Tetragonal Ir3Ag3Sb2 from first principles

Ir3Ag3Sb2 was built from Co3Au3Sb2 (P4mm; itself made from Ni3Fe by substitution) by replacing Au by Ag, then replacing Co by Ir.

Method
PBEsol: plane-wave DFT, gave the structure
MACE-MPA-0: machine-learned potential, relaxed for itself

Computing times, on virtual CPUs of a shared Intel Xeon (Granite Rapids) server
Method | k-points | One run
PBEsol | 9×9×5 | 2.9 min on 1 CPU
r2SCAN | 9×9×5 | 2.3 min on 1 CPU
MACE-MPA-0 | n/a | under 1 s on 1 CPU
One run is the wall time to compute the 8-atom cell from scratch, at fixed geometry with those k-points, plus any analysis of its bands, orbitals and charges, which differs between methods.

The density of states is a broadened average over interpolated bands, and can be 20% or more from the value at the Fermi level itself.

Structure
The crystal is tetragonal (P4mm). Its primitive cell in fractional coordinates:
a, b, c = 4.058, 4.058, 8.235 Å; α, β, γ = 90°, 90°, 90°
Ir 0.5 0.5 0.9815
Ir 0.5 0 0.755
Ir 0 0.5 0.755
Sb 0 0 0.9843
Sb 0 0 0.5391
Ag 0.5 0.5 0.4979
Ag 0.5 0 0.2435
Ag 0 0.5 0.2435

Properties
Method | Formation energy (eV/atom) | Volume per atom (Å³) | Bulk modulus (GPa) | Density of states at E_F (states/eV per atom)
PBEsol | 0.189 | 16.95 | n/a | 0.48
MACE-MPA-0 | 0.149 | 17.74 | 106 | n/a

It has no band gap in PBEsol, and the states at the Fermi level are mainly Ir d.

Stability
At 0 K, MACE-MPA-0 finds no imaginary vibration in a supercell of 32 atoms. In PBEsol it is unstable against its elements.